Tetragonal Ti3VRh4 from first principles

Ti3VRh4 was derived from TiRh (P4/mmm) by replacing 25% of the Ti by V in an ordered pattern.

Method
VASP relaxed the cell in r2SCAN, with PBE PAW potentials (Ti_sv, V_sv, Rh_pv), a 500 eV cutoff, Gaussian smearing of 0.1 eV. A copy was also relaxed with PBEsol (GPAW) and the machine-learned potential MACE-MPA-0.

Computing times, on virtual CPUs of a shared AMD EPYC server
Method | k-points | One run
r2SCAN (VASP) | 9×9×9 | not given
r2SCAN (GPAW) | 9×9×9 | 13 min on 8 CPUs
PBEsol (GPAW) | 9×9×9 | 3.8 min on 8 CPUs
MACE-MPA-0 | n/a | under 1 s on 1 CPU
One run is the wall time to compute the 8-atom cell from scratch, at fixed geometry with those k-points, plus any analysis of its bands, orbitals and charges, which differs between methods.

A machine-learned potential finds that this structure, once disturbed, distorts and gains at least 18 meV per atom. r2SCAN tends to overstate a metal's moments. The density of states is a broadened average over interpolated bands, and can be 20% or more from the value at the Fermi level itself. The spins were started parallel, and another order may lie lower.

Properties
Formation energy (eV/atom): r2SCAN gives −0.706, PBEsol gives −0.626, MACE-MPA-0 gives −0.630
Spin moment per atom (μB): r2SCAN gives 0.33, PBEsol gives 0.21
Volume per atom (Å³): r2SCAN gives 14.58, PBEsol gives 14.25, MACE-MPA-0 gives 14.63
Bulk modulus (GPa): MACE-MPA-0 gives 188
Density of states within 0.4 eV of E_F (states/eV per atom): r2SCAN gives 0.94, PBEsol gives 1.14

It has no band gap in r2SCAN, and the states at the Fermi level are mainly Ti d, Rh d and V d.

Stability
At 0 K, MACE-MPA-0 finds it unstable, with imaginary vibration at the zone centre (down to 60i cm⁻¹).

Structure
The crystal is tetragonal (I4/mmm). Its primitive cell in extended XYZ format, in Å:
8
Lattice="2.919 2.919 3.4233 -2.919 2.919 -3.4233 -2.919 2.919 3.4233" pbc="T T T"
V 0 0 0
Ti -2.919 2.919 0
Ti 0 2.919 3.423
Ti 0 2.919 0
Rh 1.459 1.459 1.712
Rh -1.459 4.378 1.712
Rh -1.459 1.459 1.712
Rh -1.459 1.459 -1.712